Relaxed structures: LiCrS2

One point defect at a time was put into LiCrS2: Li vacancy; Cr-on-Li antisite; Li interstitial. The perfect cell has 32 atoms. Its lattice was held, and the atoms relaxed.

LiCrS2 (C2/m), spin-polarized, relaxed in PBEsol:
{"group": "C2/m", "cell": {"a": 5.819, "b": 3.442, "c": 5.959, "beta": 90.46}, "sites": [["Cr", "2c", 0, 0, 0.5], ["Li", "2a", 0, 0, 0], ["S", "4i", 0.1645, 0.5, 0.725]]}

A neutral Li vacancy in LiCrS2 (C2/m), 32-atom cell, spin-polarized, relaxed in PBEsol:
{"group": "C2/m", "cell": {"a": 11.638, "b": 6.885, "c": 13.221, "beta": 115.65}, "sites": [["Cr", "4i", 0.122, 0.5, 0.7459], ["Cr", "4i", 0.1333, 0, 0.7506], ["Cr", "8j", 0.128, 0.2539, 0.2494], ["Li", "2c", 0, 0, 0.5], ["Li", "4f", 0.25, 0.25, 0.5], ["Li", "4g", 0, 0.2436, 0], ["Li", "4i", 0.2488, 0.5, 0.998], ["S", "4i", 0.095, 0, 0.357], ["S", "4i", 0.1004, 0.5, 0.3615], ["S", "4i", 0.1471, 0.5, 0.1326], ["S", "4i", 0.1533, 0, 0.1381], ["S", "8j", 0.0982, 0.2491, 0.8601], ["S", "8j", 0.1502, 0.2506, 0.6365]]}

A neutral Cr-on-Li antisite in LiCrS2 (C2/m), 32-atom cell, spin-polarized, relaxed in PBEsol:
32
Lattice="3.4423 -5.8192 0.024 -3.4423 -5.8192 0.024 -3.4423 0.0472 -11.918" pbc="T T T"
Li -1.721 -2.864 -11.875
S -1.721 -6.732 -10.26
S -3.428 -9.64 -10.216
S -3.456 -3.821 -10.24
S -5.163 -6.763 -10.146
Cr -1.721 -8.648 -8.869
Cr -3.402 -5.766 -8.891
Cr -0.04 -5.766 -8.891
Cr -1.721 -2.971 -8.881
S -1.721 -10.609 -7.517
S -3.447 -7.761 -7.514
S 0.005 -7.761 -7.514
S -1.721 -4.854 -7.495
Cr -1.721 -8.723 -5.975
Li -3.457 -5.784 -5.943
Li 0.014 -5.784 -5.943
Li -1.721 -2.916 -5.919
S -1.721 -6.787 -4.373
S -1.721 -0.921 -4.399
S -3.467 -3.838 -4.333
S 0.025 -3.838 -4.333
Cr -3.455 -5.87 -3.007
Cr 0.013 -5.87 -3.007
Cr -1.721 -2.804 -2.989
Cr -1.721 -8.683 -2.922
S 1.721 -4.871 -1.672
S -1.721 -4.84 -1.73
S -0.003 -7.748 -1.587
S 0.003 -1.929 -1.611
Li -3.409 -5.802 0.013
Li -0.033 -5.802 0.013
Li -1.721 -2.92 -0.005

A neutral Li interstitial in LiCrS2 (C2/m), 32-atom cell, spin-polarized, relaxed in PBEsol:
33
Lattice="3.4423 -5.8192 0.024 -3.4423 -5.8192 0.024 -3.4423 0.0472 -11.918" pbc="T T T"
Li -3.442 -5.723 -11.886
Li -5.15 -2.913 -11.858
Li -1.734 -2.913 -11.858
S -5.164 -6.729 -10.313
S -1.721 -6.729 -10.313
S -3.442 -9.635 -10.176
S -3.442 -3.826 -10.186
Cr -1.725 -8.592 -8.893
Cr -3.442 -5.882 -8.934
Cr 0 -5.859 -8.949
Cr -1.718 -2.773 -8.917
S -1.724 -4.818 -7.66
S -1.718 -10.637 -7.636
S -3.442 -7.735 -7.47
S 0 -7.722 -7.526
Li -3.442 -5.508 -6.079
Li -1.47 -8.868 -5.982
Li 0 -5.729 -6.008
Li -1.972 -3.048 -6.006
Li -3.442 -7.753 -5.119
S -1.668 -6.737 -4.321
S -1.775 -0.918 -4.345
S -3.442 -3.862 -4.242
S 0 -3.926 -4.237
Cr -1.713 -8.663 -2.91
Cr -3.442 -5.86 -2.949
Cr 0 -5.895 -2.886
Cr -1.729 -2.843 -2.934
S -1.725 -4.857 -1.638
S 1.725 -4.857 -1.638
S 0 -1.95 -1.587
S 0 -7.791 -1.529
Li 0 -11.591 0.036
